Relaxed structures: GeSb2Te4

In GeSb2Te4, one Te atom in 28 (next to 6 Sb) was replaced by Si or Cl. All runs used one cell of 49 atoms, in which the atoms and the lattice relaxed.

Si substituting for Te (next to 6 Sb) in GeSb2Te4 (R3m), 1 in 28, relaxed in r2SCAN+rVV10:
{"group": "R3", "cell": {"a": 11.114, "c": 42.457}, "sites": [["Ge", "3a", 0, 0, 0.8623], ["Ge", "9b", 0.0496, 0.2404, 0.5281], ["Ge", "9b", 0.1418, 0.7095, 0.8599], ["Sb", "3a", 0, 0, 0.1086], ["Sb", "3a", 0, 0, 0.339], ["Sb", "9b", 0.0414, 0.2177, 0.7622], ["Sb", "9b", 0.0487, 0.2408, 0.0083], ["Sb", "9b", 0.1389, 0.715, 0.1059], ["Sb", "9b", 0.1519, 0.7112, 0.3469], ["Si", "3a", 0, 0, 0.7233], ["Te", "3a", 0, 0, 0.2275], ["Te", "3a", 0, 0, 0.4796], ["Te", "3a", 0, 0, 0.9682], ["Te", "9b", 0.0454, 0.24, 0.1461], ["Te", "9b", 0.047, 0.2348, 0.6366], ["Te", "9b", 0.0479, 0.2367, 0.3902], ["Te", "9b", 0.0481, 0.2381, 0.8944], ["Te", "9b", 0.1381, 0.7111, 0.9689], ["Te", "9b", 0.1437, 0.7141, 0.724], ["Te", "9b", 0.1446, 0.7164, 0.2275], ["Te", "9b", 0.1458, 0.7119, 0.4768]]}

Si substituting for Te (next to 6 Sb) in GeSb2Te4 (R3m), 1 in 28, relaxed in rVV10:
{"group": "R3", "cell": {"a": 11.369, "c": 42.971}, "sites": [["Ge", "3a", 0, 0, 0.5649], ["Ge", "9b", 0.0426, 0.808, 0.2337], ["Ge", "9b", 0.1427, 0.4261, 0.5656], ["Sb", "3a", 0, 0, 0.09], ["Sb", "3a", 0, 0, 0.3203], ["Sb", "9b", 0.0448, 0.8176, 0.75], ["Sb", "9b", 0.0489, 0.8059, 0.9897], ["Sb", "9b", 0.1418, 0.4259, 0.0877], ["Sb", "9b", 0.1581, 0.45, 0.3335], ["Si", "3a", 0, 0, 0.7052], ["Te", "3a", 0, 0, 0.1992], ["Te", "3a", 0, 0, 0.4613], ["Te", "3a", 0, 0, 0.9495], ["Te", "9b", 0.0435, 0.804, 0.1273], ["Te", "9b", 0.0456, 0.8127, 0.6187], ["Te", "9b", 0.0474, 0.8104, 0.3718], ["Te", "9b", 0.0498, 0.8115, 0.8658], ["Te", "9b", 0.1394, 0.4266, 0.9495], ["Te", "9b", 0.1435, 0.4286, 0.199], ["Te", "9b", 0.1446, 0.431, 0.4599], ["Te", "9b", 0.1447, 0.4299, 0.7056]]}

Cl substituting for Te (next to 6 Sb) in GeSb2Te4 (R3m), 1 in 28, relaxed in r2SCAN+rVV10:
{"group": "R3", "cell": {"a": 11.19, "c": 42.726}, "sites": [["Cl", "3a", 0, 0, 0.294], ["Ge", "3a", 0, 0, 0.4324], ["Ge", "9b", 0.0482, 0.2384, 0.099], ["Ge", "9b", 0.1424, 0.7156, 0.4327], ["Sb", "3a", 0, 0, 0.6708], ["Sb", "3a", 0, 0, 0.9176], ["Sb", "9b", 0.0487, 0.2375, 0.3442], ["Sb", "9b", 0.0488, 0.2368, 0.5817], ["Sb", "9b", 0.1452, 0.7152, 0.9125], ["Sb", "9b", 0.1454, 0.715, 0.674], ["Te", "3a", 0, 0, 0.0485], ["Te", "3a", 0, 0, 0.5413], ["Te", "3a", 0, 0, 0.7983], ["Te", "9b", 0.0421, 0.2361, 0.7143], ["Te", "9b", 0.0478, 0.2412, 0.2066], ["Te", "9b", 0.0484, 0.2386, 0.4654], ["Te", "9b", 0.0487, 0.2404, 0.9619], ["Te", "9b", 0.1362, 0.7064, 0.542], ["Te", "9b", 0.1398, 0.7157, 0.0503], ["Te", "9b", 0.1422, 0.7163, 0.2946], ["Te", "9b", 0.1425, 0.7139, 0.7985]]}

Cl substituting for Te (next to 6 Sb) in GeSb2Te4 (R3m), 1 in 28, relaxed in rVV10:
{"group": "R3", "cell": {"a": 11.428, "c": 43.279}, "sites": [["Cl", "3a", 0, 0, 0.7229], ["Ge", "3a", 0, 0, 0.8629], ["Ge", "9b", 0.048, 0.2386, 0.5294], ["Ge", "9b", 0.1425, 0.7149, 0.863], ["Sb", "3a", 0, 0, 0.0994], ["Sb", "3a", 0, 0, 0.3444], ["Sb", "9b", 0.0485, 0.2377, 0.7718], ["Sb", "9b", 0.0489, 0.2373, 0.0086], ["Sb", "9b", 0.1451, 0.7151, 0.1022], ["Sb", "9b", 0.1453, 0.7146, 0.3404], ["Te", "3a", 0, 0, 0.2291], ["Te", "3a", 0, 0, 0.4767], ["Te", "3a", 0, 0, 0.9685], ["Te", "9b", 0.0425, 0.2365, 0.1425], ["Te", "9b", 0.0471, 0.2397, 0.6343], ["Te", "9b", 0.0488, 0.2402, 0.3898], ["Te", "9b", 0.0489, 0.2391, 0.8961], ["Te", "9b", 0.1359, 0.7064, 0.9694], ["Te", "9b", 0.1405, 0.7151, 0.4779], ["Te", "9b", 0.1424, 0.716, 0.7228], ["Te", "9b", 0.1428, 0.7143, 0.2292]]}
